Relaxed structures: KCl

In KCl, every K atom was replaced by Li or Rb. Each began in the structure of KCl, and the atoms and the lattice relaxed within its symmetry.

RbCl (Fm-3m), held on the lattice of KCl, relaxed in r2SCAN (VASP):
{"group": "Fm-3m", "cell": {"a": 6.29}, "sites": [["Cl", "4b", 0, 0, 0.5], ["Rb", "4a", 0, 0, 0]]}

RbCl (Fm-3m), held on the lattice of KCl, relaxed in LDA (GPAW):
{"group": "Fm-3m", "cell": {"a": 6.07}, "sites": [["Cl", "4b", 0, 0, 0.5], ["Rb", "4a", 0, 0, 0]]}
